Relaxed structures: SiGe

In SiGe, one Si atom in 18 (site 3 of 6) was replaced by B, Ga or Sb. All runs used one cell of 36 atoms, in which the atoms and the lattice relaxed.

SiGe (P3m1), relaxed in LDA (GPAW):
{"group": "P3m1", "cell": {"a": 3.899, "c": 19.087}, "sites": [["Ge", "1a", 0, 0, 0.8759], ["Ge", "1b", "1/3", "2/3", 0.0421], ["Ge", "1b", "1/3", "2/3", 0.5375], ["Ge", "1c", "2/3", "1/3", 0.0867], ["Ge", "1c", "2/3", "1/3", 0.5819], ["Ge", "1c", "2/3", "1/3", 0.7094], ["Si", "1a", 0, 0, 0.2506], ["Si", "1a", 0, 0, 0.3735], ["Si", "1a", 0, 0, 0.7508], ["Si", "1b", "1/3", "2/3", 0.4125], ["Si", "1b", "1/3", "2/3", 0.9175], ["Si", "1c", "2/3", "1/3", 0.2117]]}

B substituting for Si (site 3 of 6) in SiGe (P3m1), 1 in 18, relaxed in LDA (GPAW):
{"group": "P31m", "cell": {"a": 6.7, "c": 18.903}, "sites": [["B", "1a", 0, 0, 0.3742], ["Ge", "1a", 0, 0, 0.8758], ["Ge", "2b", "1/3", "2/3", 0.8759], ["Ge", "3c", 0, 0.3307, 0.5318], ["Ge", "3c", 0, 0.3349, 0.0444], ["Ge", "3c", 0, 0.6651, 0.5783], ["Ge", "3c", 0, 0.6656, 0.7071], ["Ge", "3c", 0, 0.6691, 0.0905], ["Si", "1a", 0, 0, 0.2655], ["Si", "1a", 0, 0, 0.749], ["Si", "2b", "1/3", "2/3", 0.2522], ["Si", "2b", "1/3", "2/3", 0.376], ["Si", "2b", "1/3", "2/3", 0.7497], ["Si", "3c", 0, 0.298, 0.4053], ["Si", "3c", 0, 0.3336, 0.9185], ["Si", "3c", 0, 0.6729, 0.2167]]}

Ga substituting for Si (site 3 of 6) in SiGe (P3m1), 1 in 18, relaxed in LDA (GPAW):
{"group": "P31m", "cell": {"a": 6.772, "c": 19.063}, "sites": [["Ga", "1a", 0, 0, 0.3749], ["Ge", "1a", 0, 0, 0.8762], ["Ge", "2b", "1/3", "2/3", 0.8761], ["Ge", "3c", 0, 0.3324, 0.0423], ["Ge", "3c", 0, 0.3354, 0.5366], ["Ge", "3c", 0, 0.6654, 0.0867], ["Ge", "3c", 0, 0.6673, 0.7095], ["Ge", "3c", 0, 0.6681, 0.5817], ["Si", "1a", 0, 0, 0.2487], ["Si", "1a", 0, 0, 0.7509], ["Si", "2b", "1/3", "2/3", 0.2512], ["Si", "2b", "1/3", "2/3", 0.3752], ["Si", "2b", "1/3", "2/3", 0.7505], ["Si", "3c", 0, 0.3331, 0.9174], ["Si", "3c", 0, 0.3388, 0.4114], ["Si", "3c", 0, 0.6672, 0.2121]]}

Sb substituting for Si (site 3 of 6) in SiGe (P3m1), 1 in 18, relaxed in LDA (GPAW):
{"group": "P31m", "cell": {"a": 6.791, "c": 19.142}, "sites": [["Ge", "1a", 0, 0, 0.8762], ["Ge", "2b", "1/3", "2/3", 0.876], ["Ge", "3c", 0, 0.3326, 0.0415], ["Ge", "3c", 0, 0.3353, 0.5399], ["Ge", "3c", 0, 0.6655, 0.0853], ["Ge", "3c", 0, 0.6675, 0.7108], ["Ge", "3c", 0, 0.6678, 0.5833], ["Sb", "1a", 0, 0, 0.3741], ["Si", "1a", 0, 0, 0.2403], ["Si", "1a", 0, 0, 0.7518], ["Si", "2b", "1/3", "2/3", 0.2491], ["Si", "2b", "1/3", "2/3", 0.3717], ["Si", "2b", "1/3", "2/3", 0.7512], ["Si", "3c", 0, 0.3332, 0.917], ["Si", "3c", 0, 0.3612, 0.4161], ["Si", "3c", 0, 0.6629, 0.2099]]}
